Relaxed structures: SiC

In SiC, every Si atom was replaced by Ge or Sn. Each began in the structure of SiC, and the atoms and the lattice relaxed within its symmetry.

SiC (P3m1), unstable to distortion according to a learned potential, relaxed in r2SCAN (VASP):
{"group": "P3m1", "cell": {"a": 2.793, "c": 9.189}, "sites": [["C", "1a", 0, 0, 0.7351], ["C", "1b", "1/3", "2/3", 0.7882], ["C", "1c", "2/3", "1/3", 0.4508], ["Si", "1a", 0, 0, 0.5275], ["Si", "1b", "1/3", "2/3", 0.0024], ["Si", "1c", "2/3", "1/3", 0.2459]]}

SiC (P3m1), unstable to distortion according to a learned potential, relaxed in PBEsol (VASP):
{"group": "P3m1", "cell": {"a": 2.783, "c": 9.228}, "sites": [["C", "1a", 0, 0, 0.7365], ["C", "1b", "1/3", "2/3", 0.7869], ["C", "1c", "2/3", "1/3", 0.4502], ["Si", "1a", 0, 0, 0.5286], ["Si", "1b", "1/3", "2/3", 0.0014], ["Si", "1c", "2/3", "1/3", 0.2465]]}

GeC (P3m1), unstable to distortion according to a learned potential, relaxed in r2SCAN (VASP):
{"group": "P3m1", "cell": {"a": 2.89, "c": 10.757}, "sites": [["C", "1a", 0, 0, 0.7269], ["C", "1b", "1/3", "2/3", 0.771], ["C", "1c", "2/3", "1/3", 0.4657], ["Ge", "1a", 0, 0, 0.5408], ["Ge", "1b", "1/3", "2/3", 0.9635], ["Ge", "1c", "2/3", "1/3", 0.2822]]}

GeC (P3m1), unstable to distortion according to a learned potential, relaxed in PBEsol (VASP):
{"group": "P3m1", "cell": {"a": 2.863, "c": 10.476}, "sites": [["C", "1a", 0, 0, 0.7317], ["C", "1b", "1/3", "2/3", 0.7747], ["C", "1c", "2/3", "1/3", 0.4594], ["Ge", "1a", 0, 0, 0.5401], ["Ge", "1b", "1/3", "2/3", 0.9741], ["Ge", "1c", "2/3", "1/3", 0.2701]]}

SnC (P3m1), unstable to distortion according to a learned potential, relaxed in r2SCAN (VASP):
{"group": "P3m1", "cell": {"a": 3.151, "c": 11.691}, "sites": [["C", "1a", 0, 0, 0.7316], ["C", "1b", "1/3", "2/3", 0.7743], ["C", "1c", "2/3", "1/3", 0.4594], ["Sn", "1a", 0, 0, 0.543], ["Sn", "1b", "1/3", "2/3", 0.9684], ["Sn", "1c", "2/3", "1/3", 0.2733]]}

SnC (P3m1), unstable to distortion according to a learned potential, relaxed in PBEsol (VASP):
{"group": "P3m1", "cell": {"a": 3.106, "c": 11.481}, "sites": [["C", "1a", 0, 0, 0.7361], ["C", "1b", "1/3", "2/3", 0.7768], ["C", "1c", "2/3", "1/3", 0.4538], ["Sn", "1a", 0, 0, 0.5433], ["Sn", "1b", "1/3", "2/3", 0.9758], ["Sn", "1c", "2/3", "1/3", 0.2641]]}

GeC (P3m1), held on the lattice of SiC, relaxed in r2SCAN (VASP):
{"group": "P3m1", "cell": {"a": 2.793, "c": 9.181}, "sites": [["C", "1a", 0, 0, 0.7405], ["C", "1b", "1/3", "2/3", 0.7858], ["C", "1c", "2/3", "1/3", 0.4476], ["Ge", "1a", 0, 0, 0.5319], ["Ge", "1b", "1/3", "2/3", 0.0015], ["Ge", "1c", "2/3", "1/3", 0.2427]]}

GeC (P3m1), held on the lattice of SiC, relaxed in PBEsol (VASP):
{"group": "P3m1", "cell": {"a": 2.783, "c": 9.226}, "sites": [["C", "1a", 0, 0, 0.7418], ["C", "1b", "1/3", "2/3", 0.785], ["C", "1c", "2/3", "1/3", 0.4467], ["Ge", "1a", 0, 0, 0.5335], ["Ge", "1b", "1/3", "2/3", 0.0007], ["Ge", "1c", "2/3", "1/3", 0.2422]]}
